Computed properties of CaCo2CO (Fmmm)

CaCo2CO was modelled from BaCo2CO (Fmmm; itself made from BaFe2N2 by substitution) by replacing Ba by Ca.

We optimised the atoms and lattice with plane-wave PBE in VASP, keeping the symmetry. For comparison we relaxed it with the machine-learned potential PET-OMat-S.

Computing times, on virtual CPUs of a shared server
Method | k-points | One run
PBE (VASP) | 6×6×6 | 2.2 min on 2 CPUs
PET-OMat-S | n/a | under 1 s on 1 CPU
One run is the wall time to compute the 10-atom cell from scratch, at fixed geometry with those k-points, plus any analysis of its bands, orbitals and charges, which differs between methods.

A machine-learned potential finds that this structure, once disturbed, distorts and gains at least 136 meV per atom. The density of states is a broadened average over interpolated bands, and can be 20% or more from the value at the Fermi level itself. The properties listed below are for a state with no moment on Co. The formation energy's elemental references include diamond-cubic C.

{"space_group": "Fmmm (No. 69)", "abc_angstrom": [7.682, 8.616, 8.729], "angles": [90, 90, 90], "sites": [["C", "8h", 0, 0.1607, 0], ["O", "8i", 0, 0, 0.3347], ["Co", "8i", 0, 0, 0.1318], ["Co", "8h", 0, 0.3615, 0], ["Ca", "8f", 0.25, 0.25, 0.25]]}

Property | PBE | PET-OMat-S
Formation energy (eV/atom) | −0.423 | n/a
Volume per atom (Å³) | 14.45 | 14.23
Density of states at E_F (states/eV per atom) | 0.48 | n/a

It has no band gap in PBE, and the states at the Fermi level are mainly Co d.

At 0 K, PET-OMat-S finds it unstable, with imaginary vibration at the zone centre (down to 155i cm⁻¹).